Trigonal RuCoIrSi6 from first principles

RuCoIrSi6 was derived from RuCoNiSi6 (P3m1; itself made from NiSi2 by substitution) by replacing Ni by Ir.

PBE: plane-wave DFT (our DFT code), gave the structure
PET-OMat-S: machine-learned potential, relaxed for itself

Computing times, on virtual CPUs of a shared Intel Xeon (Granite Rapids) server
Method | k-points | One run
PBE (our DFT code) | 9×9×3 | 65 s on 1 CPU
r2SCAN (VASP) | 9×9×3 | not given
PET-OMat-S | n/a | under 1 s on 1 CPU
One run is the wall time to compute the 9-atom cell from scratch, at fixed geometry with those k-points, plus any analysis of its bands, orbitals and charges, which differs between methods.

A machine-learned potential finds that this structure, once disturbed, distorts and gains at least 32 meV per atom. The density of states is a broadened average over interpolated bands, and can be 20% or more from the value at the Fermi level itself. The properties listed below are for a state with no moment on Co.

The crystal is trigonal (P3m1). Its primitive cell in extended XYZ format, in Å:
9
Lattice="3.3091 1.9105 0 -3.3091 1.9105 0 0 0 10.3202" pbc="T T T"
Si 1.103 1.911 1.162
Si 0 0 2.631
Si -1.103 1.911 4.274
Si 1.103 1.911 5.701
Si 0 0 7.89
Si -1.103 1.911 9.293
Co 1.103 1.911 3.431
Ir 0 0 0.072
Ru -1.103 1.911 6.827

Method | Formation energy (eV/atom) | Volume per atom (Å³) | Bulk modulus (GPa) | Density of states at E_F (states/eV per atom)
PBE | −0.393 | 14.50 | n/a | 0.36
PET-OMat-S | −0.395 | 14.60 | 165 | n/a

It has no band gap in PBE.

At 0 K, PET-OMat-S finds it unstable, with imaginary vibration in a supercell of 36 atoms (down to 103i cm⁻¹).